Magnetic moments of Mn8TlO13 (R-3)

The starting structure is that of NaTi8O13 (R-3), with Ti replaced by Mn, and Na replaced by Tl.

VASP relaxed the atoms and the lattice in PBE+U, with PBE PAW potentials (O, Mn_pv, Tl_d), a 520 eV cutoff, Gaussian smearing of 0.05 eV, U = 3.9 eV on Mn d and 4×4×4 k-points along the computed cell's own vectors. r2SCAN was run once at that geometry, with no U, from the same starting spins. The spins are collinear and spin–orbit coupling is left out, so no moment has an orbital part. An atom's moment is the part within a sphere round it, so the atoms' moments needn't add up to the cell's. In a test, such moments on V to Ni lay typically 0.2 to 0.4 μB from measured ordered moments. In a test, a search of spin orders like the one below ended with antiparallel spins for three in four known antiferromagnets, and with parallel ones for seven in eight ferromagnets.

Computing times, on virtual CPUs of a shared Intel Xeon server
Method | k-points | Work | Runs | Total CPU time
PBE+U (VASP) | 4×4×4 | 1 cell of 22 atoms, relaxed | 5 | 2.4 h
r2SCAN (VASP) | 4×4×4 | 1 cell of 22 atoms, fixed geometry | 1 | 54 min
A total includes any relaxation, mostly from another method's geometry, and further runs for band edges, spin states, other properties or references, whose cells and meshes can differ.

In a metal, r2SCAN tends to overstate moments. The PBE+U formation energy is against the pure elements, each relaxed by the same method but with no U on Mn. It includes the fitted corrections of Wang et al. (2021) that the Materials Project uses: −0.687 eV for each O and −1.668 eV for each Mn. In a test on known compounds, such values lay typically 0.05 eV per atom from measured enthalpies, and over 0.18 in one case of ten. It doesn't show whether the crystal is stable against other compounds.

The crystal is trigonal (R-3). Its 22-atom cell in fractional coordinates:
a, b, c = 6.614, 6.614, 6.614 Å; α, β, γ = 72.82°, 72.82°, 72.82°
O 0 0 0
O 0.1909 0.2226 0.573
O 0.573 0.1909 0.2226
O 0.2226 0.573 0.1909
O 0.8091 0.7774 0.427
O 0.427 0.8091 0.7774
O 0.7774 0.427 0.8091
O 0.343 0.2068 0.9555
O 0.9555 0.343 0.2068
O 0.2068 0.9555 0.343
O 0.657 0.7932 0.0445
O 0.0445 0.657 0.7932
O 0.7932 0.0445 0.657
Mn 0.6722 0.145 0.9309
Mn 0.9309 0.6722 0.145
Mn 0.145 0.9309 0.6722
Mn 0.3278 0.855 0.0691
Mn 0.0691 0.3278 0.855
Mn 0.855 0.0691 0.3278
Mn 0.2592 0.2592 0.2592
Mn 0.7408 0.7408 0.7408
Tl 0.5 0.5 0.5

Spin moments in μB, in the same order of atoms:
PBE+U: −0.01 −0.11 −0.11 −0.11 −0.11 −0.11 −0.11 −0.09 −0.09 −0.09 −0.09 −0.09 −0.09 4.04 4.04 4.04 4.04 4.04 4.04 3.58 3.58 0.00
r2SCAN: 0.07 −0.01 −0.01 −0.01 −0.01 −0.01 −0.01 0.00 0.00 0.00 0.00 0.00 0.00 3.88 3.88 3.88 3.88 3.88 3.88 3.36 3.36 0.01

Net spin moment of the 22-atom cell: PBE+U gives 31.00 μB, r2SCAN gives 30.99 μB
Formation energy: PBE+U gives −1.862 eV/atom
Volume: PBE+U gives 11.69 Å³ per atom

In PBE+U the state given has parallel spins, and no gap or one of under 0.1 eV. Its spins started with sizes of 5 μB on Mn. The crystal was first relaxed from a start with parallel spins, and two other patterns of signs were then tried at that geometry. The first state is the one given. The nearest other had antiparallel spins that cancel, and lay 116 meV per atom of Mn above it. An order that wasn't tried may lie lower. The relaxation kept the symmetry of the atoms and their starting spins. Any distortions of under 0.02 Å were then averaged out.